Relaxed structures: VTaO4

One point defect at a time was put into VTaO4: O vacancy (next to 2 Ta and 1 V); Ta vacancy. The perfect cell has 36 atoms. Its lattice was held, and the atoms relaxed.

A neutral O vacancy (next to 2 Ta and 1 V) in VTaO4 (I41md), 36-atom cell, spin-polarized, relaxed in r2SCAN:
35
Lattice="0 6.6138 0 6.6138 0 0 3.3069 -3.3069 -9.0857" pbc="T T T"
Ta 3.307 0.029 -9.07
O 5.319 0.054 -9.085
O 7.909 0.054 -9.085
O 3.307 -1.318 -7.671
O 3.307 1.359 -7.694
V 3.307 3.314 -7.651
O 6.614 -2.103 -7.609
Ta 6.614 -0.218 -7.593
V 3.307 0.031 -6.156
O 5.306 0.09 -6.214
O 7.921 0.09 -6.214
O 4.652 3.266 -6.119
O 8.576 3.266 -6.119
Ta 6.614 3.31 -5.92
O 6.614 4.67 -4.654
O 3.307 -1.313 -4.615
V 6.614 0.031 -4.616
O 3.307 1.316 -4.594
O 6.614 1.965 -4.59
Ta 3.307 3.327 -4.537
O 1.31 -0.002 -3.058
O 5.303 -0.002 -3.058
O 1.978 3.311 -3.149
O 4.636 3.311 -3.149
V 6.614 3.31 -3.064
Ta 3.307 0.026 -3.038
O 3.307 1.329 -1.633
V 3.307 3.313 -1.603
O 3.307 5.27 -1.645
Ta 6.614 0.012 -1.506
O 6.614 2.001 -1.513
O 6.614 4.619 -1.541
O 1.339 -0.015 -0.102
O 5.274 -0.015 -0.102
V 3.307 6.534 -0.102

A neutral O vacancy (next to 2 Ta and 1 V) in VTaO4 (I41md), 36-atom cell, spin-polarized, relaxed in PBEsol:
35
Lattice="0 6.6207 0 6.6207 0 0 3.3104 -3.3104 -8.8993" pbc="T T T"
Ta 3.31 0.021 -8.877
O 6.621 -2.1 -7.473
O 3.31 -1.344 -7.495
O 3.31 1.372 -7.499
V 3.31 3.314 -7.504
Ta 6.621 -0.212 -7.432
O 5.295 0.078 -6.061
O 7.947 0.078 -6.061
V 3.31 0.029 -6.034
O 4.66 3.272 -6.023
O 8.581 3.272 -6.023
Ta 6.621 3.327 -5.795
O 3.31 -1.311 -4.542
V 6.621 0.028 -4.519
O 3.31 1.325 -4.52
O 6.621 1.942 -4.487
Ta 3.31 3.324 -4.452
O 6.621 4.689 -4.514
O 1.961 3.316 -3.067
O 4.66 3.316 -3.067
O 1.316 0.005 -3.011
Ta 3.31 0.02 -2.982
O 5.305 0.005 -3.011
V 6.621 3.303 -3.01
O 3.31 1.358 -1.573
V 3.31 3.321 -1.588
O 3.31 5.259 -1.589
Ta 6.621 -0.002 -1.471
O 6.621 1.999 -1.504
O 6.621 4.624 -1.532
V 3.31 -0.045 -0.134
O 1.359 6.593 -0.066
O 5.261 6.593 -0.066
O 2.013 3.375 -0.022
O 4.608 3.375 -0.022

A neutral Ta vacancy in VTaO4 (I41md), 36-atom cell, spin-polarized, relaxed in r2SCAN:
35
Lattice="0 6.6138 0 6.6138 0 0 3.3069 -3.3069 -9.0857" pbc="T T T"
Ta 3.332 -0.056 -9.033
O 3.312 -1.381 -7.715
O 6.616 -1.947 -7.595
Ta 6.689 0.018 -7.618
O 3.314 1.272 -7.594
O 6.603 2.009 -7.637
V 3.154 3.306 -7.433
O 8.519 3.3 -6.357
O 4.631 3.314 -6.317
O 5.261 0.069 -6.161
O 7.978 0.072 -6.145
Ta 6.437 3.329 -6.058
V 3.378 0.21 -5.876
O 3.317 -1.111 -4.734
O 3.345 1.324 -4.664
V 6.619 0.025 -4.596
O 6.597 2.015 -4.595
O 6.589 4.627 -4.596
O 1.325 -0.008 -3.077
O 5.318 -0.009 -3.1
V 6.368 3.305 -3.068
Ta 3.32 -0.108 -3.011
O 4.705 3.284 -2.907
O 1.903 3.279 -2.826
V 3.146 3.248 -1.777
O 3.334 1.287 -1.631
O 6.593 4.598 -1.551
O 3.344 5.246 -1.621
Ta 6.636 -0.034 -1.467
O 6.587 1.983 -1.54
O 1.342 -0.037 -0.127
O 2.023 3.298 -0.074
O 5.304 6.576 -0.065
V 3.317 0.009 -0.047
O 4.619 3.316 -0.026

A neutral Ta vacancy in VTaO4 (I41md), 36-atom cell, spin-polarized, relaxed in PBEsol:
35
Lattice="0 6.6207 0 6.6207 0 0 3.3104 -3.3104 -8.8993" pbc="T T T"
Ta 3.307 -0.038 -8.867
O 6.618 -1.979 -7.489
O 3.305 -1.37 -7.517
Ta 6.64 0.018 -7.465
O 3.31 1.318 -7.456
O 6.613 2.013 -7.504
V 3.193 3.333 -7.268
O 4.629 3.317 -6.196
O 8.526 3.311 -6.212
O 5.272 0.054 -6.025
O 7.979 0.054 -6.016
Ta 6.479 3.324 -5.921
V 3.321 0.205 -5.785
O 3.317 -1.162 -4.603
V 6.625 0.023 -4.523
O 3.319 1.294 -4.521
O 6.597 1.985 -4.495
O 6.592 4.657 -4.501
Ta 3.338 -0.148 -2.989
O 1.312 -0.003 -3.032
O 5.324 -0.005 -3.034
V 6.442 3.315 -3.011
O 1.904 3.292 -2.789
O 4.699 3.29 -2.819
V 3.209 3.234 -1.769
O 3.323 1.302 -1.557
Ta 6.667 -0.019 -1.45
O 6.605 1.984 -1.517
O 6.606 4.622 -1.516
O 3.33 5.249 -1.517
O 1.364 -0.015 -0.097
V 3.345 0.021 -0.062
O 2.019 3.296 -0.09
O 5.299 -0.011 -0.045
O 4.624 3.307 -0.049
